LaZnPS (R-3m)

The starting structure is a calculated one from the Alexandria database (agm005216998).

Method
HSE06: hybrid DFT (our DFT code), gave the structure
r2SCAN: meta-GGA DFT (our DFT code), relaxed for itself
r2SCAN+SOC: meta-GGA DFT (our DFT code), at the HSE06 geometry

Computing times, on virtual CPUs of a shared AMD EPYC server
Method | k-points | One run
HSE06 (our DFT code) | 6×6×6 | 51 s on 4 CPUs
HSE06 (VASP) | 4×4×4 | not given
r2SCAN (our DFT code) | 6×6×6 | 34 s on 1 CPU
r2SCAN+SOC (our DFT code) | 6×6×6 | 74 s on 1 CPU
HISS (our DFT code) | 4×4×4 | 44 s on 2 CPUs
One run is the wall time to compute the 8-atom cell from scratch, at fixed geometry with those k-points, plus any analysis of its bands, orbitals and charges, which differs between methods. Semilocal runs correct the energies, forces and stresses of HSE06 (VASP) and HISS (our DFT code) for a coarse k-mesh, and a single run's time leaves them out.

The formation energy's elemental references include orthorhombic P and the S8 molecule.

Properties
Property | Method and value
Band gap (eV) | HSE06 gives 0.95, r2SCAN gives 0.54, r2SCAN+SOC gives 0.49
Formation energy (eV/atom) | HSE06 gives −1.349, r2SCAN gives −1.380
Volume per atom (Å³) | HSE06 gives 23.30, r2SCAN gives 23.35
Harmonic-mean electron mass (m_e) | r2SCAN gives 0.219, r2SCAN+SOC gives 0.210
Harmonic-mean hole mass (m_e) | r2SCAN gives 0.58, r2SCAN+SOC gives 0.46

In HSE06 the gap is direct; the valence edge is mainly P p and S p; the conduction edge is mainly Zn s. PBEsol in our DFT code disagrees on the band gap, giving 0.09 eV. SG4 typically makes a semiconductor's gap 1.2 eV too narrow. SG4 in the program VASP disagrees on the band gap, giving 0.19 eV.

Stability
At 0 K, PBEsol in our DFT code finds no imaginary vibration at the zone centre.

Structure
The crystal is trigonal (R-3m). Its primitive cell in extended XYZ format, in Å:
8
Lattice="-4.3677 0 0 2.1839 -3.7826 0 2.1839 1.2609 11.2819" pbc="T T T"
P -2.184 -1.261 1.552
P 2.184 -1.261 9.73
S 0 0 6.692
S 0 -2.522 4.59
Zn 0 0 10.375
Zn 0 -2.522 0.907
La 0 0 3.555
La 0 -2.522 7.726